Ti2Hf3CN4 (P-6m2)

This crystal was built from Ti2Nb3CN4 (P-6m2; itself made from NbN by substitution) by replacing Nb by Hf.

How was it computed?
Structure relaxed by PBEsol in our DFT code. Also run on that structure: the hybrid HSE06 (our DFT code). Relaxed separately: the machine-learned potential PET-OMat-S and MS-PBEl (VASP).

Computing times, on virtual CPUs of a shared AMD EPYC server
Method | k-points | One run
PBEsol (our DFT code) | 12×12×2 | 33 s on 1 CPU
r2SCAN (our DFT code) | 12×12×2 | 44 s on 1 CPU
MS-PBEl (VASP) | 12×12×2 | not given
HSE06 (our DFT code) | 11×11×2 | 60 s on 4 CPUs
PET-OMat-S | n/a | under 1 s on 1 CPU
PBEsol+DMFT (w2dynamics) | 18×18×4 | not given
One run is the wall time to compute the 10-atom cell from scratch, at fixed geometry with those k-points, plus any analysis of its bands, orbitals and charges, which differs between methods. DMFT's k-points and times are for primitive cells, which can have fewer atoms, and one run covers its bands and all the iterations of its loop.

The formation energy's elemental references include diamond-cubic C. HSE06 tends to make a metal's bands too wide and its moments too large, so a GGA is often nearer to measurement. MS-PBEl is a meta-GGA “made simple”, meant for molecules on metals. The density of states is a broadened average over interpolated bands, and can be 20% or more from the value at the Fermi level itself.

Where are the atoms?
The crystal is hexagonal (P-6m2). Its primitive cell in extended XYZ format, in Å:
10
Lattice="3.027 0 0 -1.5135 2.6215 0 0 0 13.982" pbc="T T T"
C 0 0 6.991
N 0 0 12.539
N 0 0 1.443
N 0 0 4.29
N 0 0 9.692
Ti 0 1.748 5.682
Ti 0 1.748 8.3
Hf 0 1.748 0
Hf 0 1.748 2.898
Hf 0 1.748 11.084

What is known of its stability?
At 0 K, PBEsol finds an imaginary vibration in a supercell of 500 atoms, which may only come from too few k-points.

What does the calculation predict?
Property | PBEsol | HSE06 | PET-OMat-S | MS-PBEl
Formation energy (eV/atom) | −1.231 | n/a | −1.190 | −1.061
Volume per atom (Å³) | 11.09 | n/a | 11.38 | 11.30
Bulk modulus (GPa) | n/a | n/a | 224 | n/a
Density of states at E_F (states/eV per atom) | 0.75 | 0.50 | n/a | 0.73
Highest phonon at Γ (cm⁻¹) | 631 | n/a | 605 | n/a

It has no band gap in PBEsol, and the states at the Fermi level are mainly Hf d and Ti d. It has none in HSE06 either. Dynamical mean-field theory (PBEsol+DMFT in w2dynamics; U = 4.6 eV and J = 0.57 eV on Ti d; a static U of 6 eV on N p) describes the paramagnet at 600 K. Such results depend on U and J, and some true Mott insulators stay metals. The paramagnet is a Fermi liquid. It has a mass enhancement of 1.0 and no large unscreened d moment.